Relaxed structures: Rh5PtNi4

A uniaxial stress strained Rh5PtNi4 along [0001]. Positive strain is tensile. The atoms and the rest of the lattice relaxed, so that the only stress is the imposed one.

Rh5PtNi4 (P3m1), spin-polarized, relaxed in PBEsol:
{"group": "P3m1", "cell": {"a": 2.644, "c": 20.947}, "sites": [["Ni", "1a", 0, 0, 0.3601], ["Ni", "1a", 0, 0, 0.7502], ["Ni", "1c", "2/3", "1/3", 0.451], ["Ni", "1c", "2/3", "1/3", 0.8408], ["Pt", "1a", 0, 0, 0.1527], ["Rh", "1a", 0, 0, 0.5485], ["Rh", "1a", 0, 0, 0.9384], ["Rh", "1c", "2/3", "1/3", 0.0423], ["Rh", "1c", "2/3", "1/3", 0.2633], ["Rh", "1c", "2/3", "1/3", 0.6527]]}

Rh5PtNi4 (P3m1), spin-polarized, relaxed in r2SCAN (doubtful):
{"group": "P3m1", "cell": {"a": 2.66, "c": 21.181}, "sites": [["Ni", "1a", 0, 0, 0.3598], ["Ni", "1a", 0, 0, 0.7503], ["Ni", "1c", "2/3", "1/3", 0.451], ["Ni", "1c", "2/3", "1/3", 0.841], ["Pt", "1a", 0, 0, 0.1527], ["Rh", "1a", 0, 0, 0.547], ["Rh", "1a", 0, 0, 0.9371], ["Rh", "1c", "2/3", "1/3", 0.0421], ["Rh", "1c", "2/3", "1/3", 0.2647], ["Rh", "1c", "2/3", "1/3", 0.6542]]}

Rh5PtNi4 (P3m1), spin-polarized, relaxed in HSE06 (doubtful):
{"group": "P3m1", "cell": {"a": 2.665, "c": 21.466}, "sites": [["Ni", "1a", 0, 0, 0.3568], ["Ni", "1a", 0, 0, 0.7488], ["Ni", "1c", "2/3", "1/3", 0.4521], ["Ni", "1c", "2/3", "1/3", 0.8442], ["Pt", "1a", 0, 0, 0.152], ["Rh", "1a", 0, 0, 0.5481], ["Rh", "1a", 0, 0, 0.9397], ["Rh", "1c", "2/3", "1/3", 0.0422], ["Rh", "1c", "2/3", "1/3", 0.263], ["Rh", "1c", "2/3", "1/3", 0.6531]]}

Rh5PtNi4 (P3m1), -1.2% uniaxial strain along [0001], spin-polarized, relaxed in PBEsol:
{"group": "P3m1", "cell": {"a": 2.653, "c": 20.696}, "sites": [["Ni", "1a", 0, 0, 0.3604], ["Ni", "1a", 0, 0, 0.7502], ["Ni", "1c", "2/3", "1/3", 0.451], ["Ni", "1c", "2/3", "1/3", 0.8405], ["Pt", "1a", 0, 0, 0.1528], ["Rh", "1a", 0, 0, 0.5485], ["Rh", "1a", 0, 0, 0.9381], ["Rh", "1c", "2/3", "1/3", 0.0423], ["Rh", "1c", "2/3", "1/3", 0.2635], ["Rh", "1c", "2/3", "1/3", 0.6528]]}

Rh5PtNi4 (P3m1), -1.2% uniaxial strain along [0001], spin-polarized, relaxed in r2SCAN (doubtful):
{"group": "P3m1", "cell": {"a": 2.669, "c": 20.925}, "sites": [["Ni", "1a", 0, 0, 0.3599], ["Ni", "1a", 0, 0, 0.7505], ["Ni", "1c", "2/3", "1/3", 0.4508], ["Ni", "1c", "2/3", "1/3", 0.8409], ["Pt", "1a", 0, 0, 0.1528], ["Rh", "1a", 0, 0, 0.547], ["Rh", "1a", 0, 0, 0.9371], ["Rh", "1c", "2/3", "1/3", 0.0422], ["Rh", "1c", "2/3", "1/3", 0.2646], ["Rh", "1c", "2/3", "1/3", 0.6542]]}

Rh5PtNi4 (P3m1), -1.2% uniaxial strain along [0001], spin-polarized, relaxed in HSE06 (doubtful):
{"group": "P3m1", "cell": {"a": 2.677, "c": 21.214}, "sites": [["Ni", "1a", 0, 0, 0.3564], ["Ni", "1a", 0, 0, 0.7493], ["Ni", "1c", "2/3", "1/3", 0.4516], ["Ni", "1c", "2/3", "1/3", 0.8445], ["Pt", "1a", 0, 0, 0.152], ["Rh", "1a", 0, 0, 0.5478], ["Rh", "1a", 0, 0, 0.9399], ["Rh", "1c", "2/3", "1/3", 0.0432], ["Rh", "1c", "2/3", "1/3", 0.2621], ["Rh", "1c", "2/3", "1/3", 0.6532]]}

Rh5PtNi4 (P3m1), -2.4% uniaxial strain along [0001], spin-polarized, relaxed in PBEsol:
{"group": "P3m1", "cell": {"a": 2.664, "c": 20.444}, "sites": [["Ni", "1a", 0, 0, 0.3607], ["Ni", "1a", 0, 0, 0.7503], ["Ni", "1c", "2/3", "1/3", 0.451], ["Ni", "1c", "2/3", "1/3", 0.8403], ["Pt", "1a", 0, 0, 0.1528], ["Rh", "1a", 0, 0, 0.5485], ["Rh", "1a", 0, 0, 0.9377], ["Rh", "1c", "2/3", "1/3", 0.0421], ["Rh", "1c", "2/3", "1/3", 0.2637], ["Rh", "1c", "2/3", "1/3", 0.6529]]}

Rh5PtNi4 (P3m1), -2.4% uniaxial strain along [0001], spin-polarized, relaxed in r2SCAN (doubtful):
{"group": "P3m1", "cell": {"a": 2.678, "c": 20.671}, "sites": [["Ni", "1a", 0, 0, 0.36], ["Ni", "1a", 0, 0, 0.7507], ["Ni", "1c", "2/3", "1/3", 0.4506], ["Ni", "1c", "2/3", "1/3", 0.8407], ["Pt", "1a", 0, 0, 0.1529], ["Rh", "1a", 0, 0, 0.547], ["Rh", "1a", 0, 0, 0.9371], ["Rh", "1c", "2/3", "1/3", 0.0423], ["Rh", "1c", "2/3", "1/3", 0.2645], ["Rh", "1c", "2/3", "1/3", 0.6542]]}

Rh5PtNi4 (P3m1), -2.4% uniaxial strain along [0001], spin-polarized, relaxed in HSE06 (doubtful):
{"group": "P3m1", "cell": {"a": 2.685, "c": 20.956}, "sites": [["Ni", "1a", 0, 0, 0.3567], ["Ni", "1a", 0, 0, 0.7495], ["Ni", "1c", "2/3", "1/3", 0.4514], ["Ni", "1c", "2/3", "1/3", 0.8441], ["Pt", "1a", 0, 0, 0.1521], ["Rh", "1a", 0, 0, 0.5477], ["Rh", "1a", 0, 0, 0.9397], ["Rh", "1c", "2/3", "1/3", 0.0432], ["Rh", "1c", "2/3", "1/3", 0.2622], ["Rh", "1c", "2/3", "1/3", 0.6533]]}

Rh5PtNi4 (P3m1), -3.6% uniaxial strain along [0001], spin-polarized, relaxed in PBEsol (doubtful):
{"group": "P3m1", "cell": {"a": 2.675, "c": 20.193}, "sites": [["Ni", "1a", 0, 0, 0.361], ["Ni", "1a", 0, 0, 0.7504], ["Ni", "1c", "2/3", "1/3", 0.451], ["Ni", "1c", "2/3", "1/3", 0.84], ["Pt", "1a", 0, 0, 0.1528], ["Rh", "1a", 0, 0, 0.5482], ["Rh", "1a", 0, 0, 0.9374], ["Rh", "1c", "2/3", "1/3", 0.042], ["Rh", "1c", "2/3", "1/3", 0.2639], ["Rh", "1c", "2/3", "1/3", 0.6533]]}

Rh5PtNi4 (P3m1), -3.6% uniaxial strain along [0001], spin-polarized, relaxed in r2SCAN (doubtful):
{"group": "P3m1", "cell": {"a": 2.688, "c": 20.417}, "sites": [["Ni", "1a", 0, 0, 0.3599], ["Ni", "1a", 0, 0, 0.7509], ["Ni", "1c", "2/3", "1/3", 0.4503], ["Ni", "1c", "2/3", "1/3", 0.841], ["Pt", "1a", 0, 0, 0.1527], ["Rh", "1a", 0, 0, 0.5469], ["Rh", "1a", 0, 0, 0.9375], ["Rh", "1c", "2/3", "1/3", 0.0422], ["Rh", "1c", "2/3", "1/3", 0.2642], ["Rh", "1c", "2/3", "1/3", 0.6543]]}

Rh5PtNi4 (P3m1), -3.6% uniaxial strain along [0001], spin-polarized, relaxed in HSE06 (doubtful):
{"group": "P3m1", "cell": {"a": 2.712, "c": 20.699}, "sites": [["Ni", "1a", 0, 0, 0.357], ["Ni", "1a", 0, 0, 0.749], ["Ni", "1c", "2/3", "1/3", 0.4512], ["Ni", "1c", "2/3", "1/3", 0.8432], ["Pt", "1a", 0, 0, 0.1528], ["Rh", "1a", 0, 0, 0.5472], ["Rh", "1a", 0, 0, 0.9413], ["Rh", "1c", "2/3", "1/3", 0.044], ["Rh", "1c", "2/3", "1/3", 0.2613], ["Rh", "1c", "2/3", "1/3", 0.6529]]}

Rh5PtNi4 (P3m1), -3.6% uniaxial strain along [0001], other dimensions held, spin-polarized, relaxed in PBEsol (doubtful):
{"group": "P3m1", "cell": {"a": 2.644, "c": 20.193}, "sites": [["Ni", "1a", 0, 0, 0.3611], ["Ni", "1a", 0, 0, 0.7503], ["Ni", "1c", "2/3", "1/3", 0.451], ["Ni", "1c", "2/3", "1/3", 0.8399], ["Pt", "1a", 0, 0, 0.1529], ["Rh", "1a", 0, 0, 0.5481], ["Rh", "1a", 0, 0, 0.9373], ["Rh", "1c", "2/3", "1/3", 0.0421], ["Rh", "1c", "2/3", "1/3", 0.264], ["Rh", "1c", "2/3", "1/3", 0.6533]]}

Rh5PtNi4 (P3m1), -3.6% uniaxial strain along [0001], other dimensions held, spin-polarized, relaxed in r2SCAN (doubtful):
{"group": "P3m1", "cell": {"a": 2.66, "c": 20.417}, "sites": [["Ni", "1a", 0, 0, 0.3601], ["Ni", "1a", 0, 0, 0.7509], ["Ni", "1c", "2/3", "1/3", 0.4503], ["Ni", "1c", "2/3", "1/3", 0.8408], ["Pt", "1a", 0, 0, 0.1528], ["Rh", "1a", 0, 0, 0.547], ["Rh", "1a", 0, 0, 0.9374], ["Rh", "1c", "2/3", "1/3", 0.0422], ["Rh", "1c", "2/3", "1/3", 0.2643], ["Rh", "1c", "2/3", "1/3", 0.6543]]}

Rh5PtNi4 (P3m1), -3.6% uniaxial strain along [0001], other dimensions held, spin-polarized, relaxed in HSE06 (doubtful):
{"group": "P3m1", "cell": {"a": 2.666, "c": 20.699}, "sites": [["Ni", "1a", 0, 0, 0.3574], ["Ni", "1a", 0, 0, 0.7498], ["Ni", "1c", "2/3", "1/3", 0.4511], ["Ni", "1c", "2/3", "1/3", 0.8434], ["Pt", "1a", 0, 0, 0.1524], ["Rh", "1a", 0, 0, 0.5476], ["Rh", "1a", 0, 0, 0.9391], ["Rh", "1c", "2/3", "1/3", 0.0432], ["Rh", "1c", "2/3", "1/3", 0.2627], ["Rh", "1c", "2/3", "1/3", 0.6534]]}
